RuFe2Al (Fm-3m)

This crystal was modelled from MnFe2Al (I4/mmm; itself made from Ni2MnGa by substitution) by replacing Mn by Ru.

How was it computed?
We optimised the atoms and lattice with plane-wave LDA in VASP, keeping the symmetry. For comparison we relaxed it with the machine-learned potential PET-OMat-S.

Computing times, on virtual CPUs of a shared server
Method | k-points | One run
LDA (VASP) | 11×11×11 | 2.6 min on 12 CPUs
PET-OMat-S | n/a | under 1 s on 1 CPU
One run is the wall time to compute the 8-atom cell from scratch, at fixed geometry with those k-points, plus any analysis of its bands, orbitals and charges, which differs between methods.

Bulk RuFe2Al was computed with one antiparallel order, which can lower its symmetry. At its relaxed geometry under LDA, the parallel order ends within 15 meV per magnetic atom, so the true order is left open.

What does the calculation predict?
Property | Method and value
Formation energy (eV/atom) | PET-OMat-S gives −0.035
Volume per atom (Å³) | PET-OMat-S gives 12.81
Bulk modulus (GPa) | PET-OMat-S gives 166

What is known of its stability?
At 0 K, PET-OMat-S finds no imaginary vibration in a supercell of 32 atoms.

Where are the atoms?
The crystal is cubic, Fm-3m (No. 225), with a = 5.703 Å. Its sites are Al 4a (0, 0, 0); Ru 4b (0, 0, 1/2); Fe 8c (1/4, 1/4, 1/4).